Relaxed structures: GaAlP2

The amount of Se in GaAlP2 was varied, by putting it in place of one P atom (site 3 of 6) in cells of 48 and 12 atoms. In each cell the atoms and the lattice relaxed.

Se substituting for P (site 3 of 6) in GaAlP2 (P3m1), 4.17% Se, relaxed in PBEsol (VASP):
{"group": "P3m1", "cell": {"a": 7.726, "c": 18.976}, "sites": [["Al", "1a", 0, 0, 0.506], ["Al", "1a", 0, 0, 0.8348], ["Al", "1c", "2/3", "1/3", 0.6684], ["Al", "3d", 0.0002, 0.5001, 0.8352], ["Al", "3d", 0.167, 0.3341, 0.6679], ["Al", "3d", 0.5012, 0.0023, 0.5012], ["Ga", "1a", 0, 0, 0.1675], ["Ga", "1c", "2/3", "1/3", 0.001], ["Ga", "1c", "2/3", "1/3", 0.3309], ["Ga", "3d", 0.1664, 0.3329, 0.0013], ["Ga", "3d", 0.1779, 0.3558, 0.3309], ["Ga", "3d", 0.5002, 0.0004, 0.166], ["P", "1a", 0, 0, 0.0429], ["P", "1a", 0, 0, 0.7092], ["P", "1c", "2/3", "1/3", 0.2069], ["P", "1c", "2/3", "1/3", 0.543], ["P", "1c", "2/3", "1/3", 0.8763], ["P", "3d", 0.0001, 0.5001, 0.7098], ["P", "3d", 0.1665, 0.333, 0.8765], ["P", "3d", 0.1675, 0.335, 0.2074], ["P", "3d", 0.1677, 0.3355, 0.5423], ["P", "3d", 0.5, 0, 0.0419], ["P", "3d", 0.5027, 0.0054, 0.3762], ["Se", "1a", 0, 0, 0.3754]]}

Se substituting for P (site 3 of 6) in GaAlP2 (P3m1), 16.7% Se, relaxed in PBEsol (VASP):
12
Lattice="3.9123 0 0 -1.9562 -3.3882 0 0 0 -19.0131" pbc="T T T"
Ga 0 -2.259 -19.007
P 0 -2.259 -16.633
Al 0 0 -15.882
P 0 0 -13.497
Al 0 -2.259 -12.762
P 0 -2.259 -10.366
Al 0 0 -9.711
Se 0 0 -7.213
Ga 0 -2.259 -6.2
P 0 -2.259 -3.86
Ga 0 0 -3.108
P 0 0 -0.749
